Relaxed structures: In5AlP5Sb

In In5AlP5Sb, every Sb atom was replaced by As or Bi. Each began in the structure of In5AlP5Sb, and the atoms and the lattice relaxed within its symmetry.

In5AlP5As (P3m1), relaxed in r2SCAN (VASP):
{"group": "P3m1", "cell": {"a": 4.145, "c": 20.353}, "sites": [["Al", "1a", 0, 0, 0.5012], ["As", "1a", 0, 0, 0.1255], ["In", "1a", 0, 0, 0.9962], ["In", "1b", "1/3", "2/3", 0.1739], ["In", "1b", "1/3", "2/3", 0.6599], ["In", "1c", "2/3", "1/3", 0.342], ["In", "1c", "2/3", "1/3", 0.828], ["P", "1a", 0, 0, 0.6171], ["P", "1b", "1/3", "2/3", 0.2991], ["P", "1b", "1/3", "2/3", 0.7852], ["P", "1c", "2/3", "1/3", 0.4684], ["P", "1c", "2/3", "1/3", 0.9535]]}

In5AlP5Bi (P3m1), relaxed in PBEsol (VASP):
{"group": "P3m1", "cell": {"a": 4.176, "c": 20.892}, "sites": [["Al", "1a", 0, 0, 0.5047], ["Bi", "1a", 0, 0, 0.1214], ["In", "1a", 0, 0, 0.9816], ["In", "1b", "1/3", "2/3", 0.1901], ["In", "1b", "1/3", "2/3", 0.6576], ["In", "1c", "2/3", "1/3", 0.3514], ["In", "1c", "2/3", "1/3", 0.8195], ["P", "1a", 0, 0, 0.6176], ["P", "1b", "1/3", "2/3", 0.3104], ["P", "1b", "1/3", "2/3", 0.7797], ["P", "1c", "2/3", "1/3", 0.474], ["P", "1c", "2/3", "1/3", 0.9421]]}

In5AlP5As (P3m1), held on the lattice of In5AlP5Sb, relaxed in r2SCAN (VASP):
{"group": "P3m1", "cell": {"a": 4.193, "c": 20.693}, "sites": [["Al", "1a", 0, 0, 0.5017], ["As", "1a", 0, 0, 0.1255], ["In", "1a", 0, 0, 0.9963], ["In", "1b", "1/3", "2/3", 0.1738], ["In", "1b", "1/3", "2/3", 0.66], ["In", "1c", "2/3", "1/3", 0.342], ["In", "1c", "2/3", "1/3", 0.8281], ["P", "1a", 0, 0, 0.6171], ["P", "1b", "1/3", "2/3", 0.2988], ["P", "1b", "1/3", "2/3", 0.7852], ["P", "1c", "2/3", "1/3", 0.4681], ["P", "1c", "2/3", "1/3", 0.9534]]}

In5AlP5As (P3m1), held on the lattice of In5AlP5Sb, relaxed in PBEsol (VASP):
{"group": "P3m1", "cell": {"a": 4.176, "c": 20.591}, "sites": [["Al", "1a", 0, 0, 0.5015], ["As", "1a", 0, 0, 0.1254], ["In", "1a", 0, 0, 0.996], ["In", "1b", "1/3", "2/3", 0.174], ["In", "1b", "1/3", "2/3", 0.6602], ["In", "1c", "2/3", "1/3", 0.342], ["In", "1c", "2/3", "1/3", 0.828], ["P", "1a", 0, 0, 0.6174], ["P", "1b", "1/3", "2/3", 0.2989], ["P", "1b", "1/3", "2/3", 0.7852], ["P", "1c", "2/3", "1/3", 0.4681], ["P", "1c", "2/3", "1/3", 0.9533]]}
